Crystal record: Sr2Ti3O8 (C2/m)

The starting structure is a calculated one, made by putting other elements into a structure from the Materials Project or the Crystallography Open Database and relaxing it with the learned potential PET-OMat.

HSE06: hybrid DFT (our DFT code), gave the structure
r2SCAN: meta-GGA DFT (our DFT code), relaxed for itself
BLYP+U: plane-wave DFT (VASP; U = 3 eV on Ti d), at the HSE06 geometry

Computing times, on virtual CPUs of a shared AMD EPYC server
Method | k-points | One run
HSE06 (our DFT code) | 5×5×6 | 2.1 min on 4 CPUs
HSE06 (VASP) | 3×3×3 | not given
r2SCAN (our DFT code) | 5×5×6 | 93 s on 1 CPU
BLYP+U (VASP) | 5×5×6 | not given
r2SCAN (our DFT code, second run) | 5×5×6 | 44 s on 1 CPU
HSE12 (our DFT code) | 3×3×3 | 72 s on 1 CPU
One run is the wall time to compute the 13-atom cell from scratch, at fixed geometry with those k-points, plus any analysis of its bands, orbitals and charges, which differs between methods. Semilocal runs correct the energies, forces and stresses of HSE06 (VASP) and HSE12 (our DFT code) for a coarse k-mesh, and a single run's time leaves them out.

Property | Method and value
Band gap (eV) | HSE06 gives 4.55, r2SCAN gives 3.25, BLYP+U gives 3.27
Formation energy (eV/atom) | HSE06 gives −3.245, r2SCAN gives −3.383
Volume per atom (Å³) | HSE06 gives 13.23, r2SCAN gives 13.31
Harmonic-mean hole mass (m_e) | r2SCAN gives 2.15, BLYP+U gives 2.22

In HSE06 the gap is indirect; the conduction edge is mainly Ti d.

At 0 K, PBEsol in our DFT code finds no imaginary vibration at the zone centre, though the machine-learned potential MACE-MPA-0 finds it unstable, with imaginary vibration at the zone centre (down to 82i cm⁻¹).

{"space_group": "C2/m (No. 12)", "abc_angstrom": [11.713, 6.123, 5.106], "angles": [90, 110.1, 90], "sites": [["O", "4i", 0.0943, 0, 0.3989], ["O", "4i", 0.3998, 0, 0.5326], ["O", "8j", 0.4042, 0.2828, 0.1146], ["Ti", "2a", 0, 0, 0], ["Ti", "4h", 0, 0.2654, 0.5], ["Sr", "4i", 0.7238, 0, 0.1681]]}

Sr has 6 O at 2.42 to 2.59 Å; Ti has 6 O at 1.90 to 2.13 Å.